Relaxed structures: WMo2CrC4

In WMo2CrC4, a fraction x of the W atoms was replaced by Ti. Every composition used one cell of 16 atoms with 2 of these sites, and the atoms and the lattice relaxed.

WMo2CrC4 (Pmm2), relaxed in PBEsol (VASP):
{"group": "Pmm2", "cell": {"a": 2.858, "b": 5.53, "c": 4.93}, "sites": [["C", "2g", 0, 0.2455, 0.0058], ["C", "2h", 0.5, 0.2395, 0.4935], ["Cr", "1a", 0, 0, 0.3334], ["Mo", "1b", 0, 0.5, 0.3343], ["Mo", "1c", 0.5, 0, 0.8339], ["W", "1d", 0.5, 0.5, 0.8331]]}

TiMo2CrC4 (Pmm2), spin-polarized, relaxed in PBEsol (VASP):
{"group": "Pmm2", "cell": {"a": 2.876, "b": 5.476, "c": 4.935}, "sites": [["C", "2g", 0, 0.2375, 0.0108], ["C", "2h", 0.5, 0.2395, 0.4883], ["Cr", "1a", 0, 0, 0.3292], ["Mo", "1b", 0, 0.5, 0.3333], ["Mo", "1c", 0.5, 0, 0.8335], ["Ti", "1d", 0.5, 0.5, 0.8393]]}
